Relaxed structures: Ag2Ga

In Ag2Ga, every Ag atom was replaced by Li, Pd or Hg. Each began in the structure of Ag2Ga, and the atoms and the lattice relaxed within its symmetry.

Ag2Ga (P-62m), relaxed in PBEsol (VASP):
{"group": "P-62m", "cell": {"a": 7.65, "c": 2.886}, "sites": [["Ag", "3f", 0, 0.3048, 0], ["Ag", "3g", 0, 0.6384, 0.5], ["Ga", "1b", 0, 0, 0.5], ["Ga", "2c", "1/3", "2/3", 0]]}

Li2Ga (P-62m), unstable to distortion according to a learned potential, relaxed in PBEsol (VASP) (doubtful):
{"group": "P-62m", "cell": {"a": 7.886, "c": 2.618}, "sites": [["Ga", "1b", 0, 0, 0.5], ["Ga", "2c", "1/3", "2/3", 0], ["Li", "3f", 0, 0.3122, 0], ["Li", "3g", 0, 0.6457, 0.5]]}

Li2Ga (P-62m), held on the lattice of Ag2Ga, relaxed in PBEsol (VASP):
{"group": "P-62m", "cell": {"a": 7.651, "c": 2.886}, "sites": [["Ga", "1b", 0, 0, 0.5], ["Ga", "2c", "1/3", "2/3", 0], ["Li", "3f", 0, 0.3036, 0], ["Li", "3g", 0, 0.6371, 0.5]]}
